Crystal record: TiTaGe (P4/nmm)

This crystal was built from HfTaGe (P4/nmm) by replacing Hf by Ti.

We optimised the atoms and lattice with plane-wave r2SCAN in VASP, keeping the symmetry. We then ran RPA@r2SCAN (VASP) on the result. For comparison we relaxed it with PBEsol (VASP).

Computing times, on virtual CPUs of a shared Intel Xeon server
Method | k-points | One run
r2SCAN (VASP) | 9×9×5 | not given
PBEsol (VASP) | 9×9×5 | not given
rSCAN (GPAW) | 9×9×5 | 2.9 min on 4 CPUs
RPA@r2SCAN (VASP) | n/a | not given
PBEsol+DMFT (w2dynamics) | 12×12×6 | not given
One run is the wall time to compute the 6-atom cell from scratch, at fixed geometry with those k-points, plus any analysis of its bands, orbitals and charges, which differs between methods. The RPA's time for a cell covers about twenty starts of its program, on the primitive cell and several k-meshes, which count as one run. DMFT's k-points and times are for primitive cells, which can have fewer atoms, and one run covers its bands and all the iterations of its loop.

The RPA's numerical error is about 5 meV per atom in a crystal with a clear gap and 15 in one without, or at times three times that, so it doesn't resolve smaller differences. Optical values are for the mean permittivity over polarisations, from direct transitions, broadened by 0.1 eV or more, and lack excitons, local fields and phonons. They have a k-mesh of their own (18×18×10), which can leave them a few per cent off. Free electrons have Gaussian fillings of 0.2 eV here, and an assumed damping of 0.1 eV. In tests on known metals, the reflectance of orange or red light was typically 5 points off, but up to 30 in coloured ones such as copper and gold. In tests on known crystals, the index and extinction at 193 nm were typically 0.1 off, and at times 0.6. The density of states is a broadened average over interpolated bands, and can be 20% or more from the value at the Fermi level itself.

The crystal is tetragonal (P4/nmm). Its primitive cell in JSON:
{"lattice_angstrom": [[3.774, 0.0, 0.0], [0.0, 3.774, 0.0], [0.0, 0.0, 7.1971]], "species": ["Ge", "Ge", "Ti", "Ti", "Ta", "Ta"], "fractional": [[0.5, 0.0, 0.7209], [0.0, 0.5, 0.2791], [0.5, 0.0, 0.3586], [0.0, 0.5, 0.6414], [0.0, 0.0, 0.0], [0.5, 0.5, 0.0]]}

Property | r2SCAN | PBEsol | RPA@r2SCAN
Formation energy (eV/atom) | −0.489 | −0.483 | −0.469
Volume per atom (Å³) | 17.08 | 16.75 | n/a
Reflectance at 589 nm (%) | 51.7 | 53.3 | n/a
Refractive index at 589 nm | 3.60 | 3.58 | n/a
Extinction coefficient at 193 nm | 2.39 | 2.51 | n/a
Density of states at E_F (states/eV per atom) | 0.55 | 0.59 | n/a

It has no band gap in r2SCAN, and the states at the Fermi level are mainly Ti d and Ta d. Dynamical mean-field theory (PBEsol+DMFT in w2dynamics; U = 3.7 eV and J = 0.57 eV on Ti d) describes the paramagnet at 600 K. Such results depend on U and J. The paramagnet is a Fermi liquid. It has a mass enhancement of 1.1 and no large unscreened d moment.

At 0 K, PBEsol finds no imaginary vibration at the zone centre, though the machine-learned potential PET-OMat-S finds it unstable against strain.